Trigonal VW3C2N2 from first principles

VW3C2N2 was modelled from CrMo3C2N2 (P3m1; itself made from MoN by substitution) by replacing Mo by W, then replacing Cr by V.

Method
We optimised the atoms and lattice with plane-wave r2SCAN in our DFT code, keeping the symmetry. For comparison we relaxed it with the hybrid HSE06 (our DFT code), PBEsol (our DFT code) and the machine-learned potential PET-OMat-S.

Computing times, on virtual CPUs of a shared AMD EPYC server
Method | k-points | One run
r2SCAN (our DFT code) | 16×16×4 | 67 s on 1 CPU
r2SCAN (VASP) | 16×16×4 | not given
PBEsol (our DFT code) | 16×16×4 | 49 s on 1 CPU
OFR2 (VASP) | 16×16×4 | not given
HSE06 (our DFT code) | 13×13×3 | 64 s on 4 CPUs
RPA@PBEsol (VASP) | n/a | not given
PET-OMat-S | n/a | under 1 s on 1 CPU
PBEsol+DMFT (w2dynamics) | 20×20×4 | not given
One run is the wall time to compute the 8-atom cell from scratch, at fixed geometry with those k-points, plus any analysis of its bands, orbitals and charges, which differs between methods. The RPA's time for a cell covers about twenty starts of its program, on the primitive cell and several k-meshes, which count as one run. DMFT's k-points and times are for primitive cells, which can have fewer atoms, and one run covers its bands and all the iterations of its loop.

The formation energy's elemental references include diamond-cubic C. HSE06 tends to make a metal's bands too wide and its moments too large, so a GGA is often nearer to measurement. The density of states is a broadened average over interpolated bands, and can be 20% or more from the value at the Fermi level itself.

Properties
Method | Formation energy (eV/atom) | Volume per atom (Å³) | Bulk modulus (GPa) | Density of states at E_F (states/eV per atom)
r2SCAN | −0.371 | 9.93 | n/a | 0.26
HSE06 | −0.306 | 9.78 | n/a | 0.20
PBEsol | −0.428 | 9.79 | n/a | 0.27
PET-OMat-S | −0.342 | 10.11 | 354 | n/a

It has no band gap in r2SCAN, and the states at the Fermi level are mainly W d and V d. It has none in HSE06 either. Dynamical mean-field theory (PBEsol+DMFT in w2dynamics; U = 5.8 eV and J = 0.64 eV on V d; a static U of 6 eV on N p) describes the paramagnet at 600 K. Such results depend on U and J, and some true Mott insulators stay metals. The paramagnet is a Fermi liquid. It has a mass enhancement of 1.1 and no large unscreened d moment.

Stability
At 0 K, PET-OMat-S finds no imaginary vibration in a supercell of 32 atoms. The RPA's numerical error is about 5 meV per atom in a crystal with a clear gap and 15 in one without, or at times three times that, so it doesn't resolve smaller differences. In RPA@PBEsol (VASP), at the r2SCAN geometry and so with some strain energy, this crystal's formation energy from the elements is −0.306 eV/atom.

Structure
The crystal is trigonal (P3m1). Its primitive cell in extended XYZ format, in Å:
8
Lattice="2.8548 0 0 -1.4274 2.4723 0 0 0 11.2573" pbc="T T T"
C 1.427 0.824 9.818
C 0 1.648 1.499
N 0 1.648 4.153
N 1.427 0.824 7.051
V 0 0 2.811
W 0 0 8.45
W 0 0 5.556
W 0 0 0.064